Relaxed structures: MnGa4

In MnGa4, one Mn atom in 6 was replaced by Hf or Ta. All runs used one cell of 30 atoms, in which the atoms and the lattice relaxed.

Hf substituting for Mn in MnGa4 (R-3m), 1 in 6, spin-polarized, relaxed in PBEsol:
{"group": "P-3m1", "cell": {"a": 7.925, "c": 9.726}, "sites": [["Ga", "2c", 0, 0, 0.2603], ["Ga", "2d", "1/3", "2/3", 0.4199], ["Ga", "2d", "1/3", "2/3", 0.9188], ["Ga", "6i", 0.001, 0.5005, 0.7462], ["Ga", "6i", 0.1664, 0.3327, 0.5827], ["Ga", "6i", 0.174, 0.348, 0.0897], ["Hf", "1a", 0, 0, 0], ["Mn", "1b", 0, 0, 0.5], ["Mn", "2d", "1/3", "2/3", 0.1769], ["Mn", "2d", "1/3", "2/3", 0.666]]}

Ta substituting for Mn in MnGa4 (R-3m), 1 in 6, spin-polarized, relaxed in PBEsol:
{"group": "P-3m1", "cell": {"a": 7.901, "c": 9.678}, "sites": [["Ga", "2c", 0, 0, 0.2588], ["Ga", "2d", "1/3", "2/3", 0.4193], ["Ga", "2d", "1/3", "2/3", 0.9182], ["Ga", "6i", 0.0004, 0.5002, 0.7458], ["Ga", "6i", 0.1668, 0.3336, 0.5814], ["Ga", "6i", 0.1727, 0.3454, 0.0883], ["Mn", "1b", 0, 0, 0.5], ["Mn", "2d", "1/3", "2/3", 0.1739], ["Mn", "2d", "1/3", "2/3", 0.6672], ["Ta", "1a", 0, 0, 0]]}
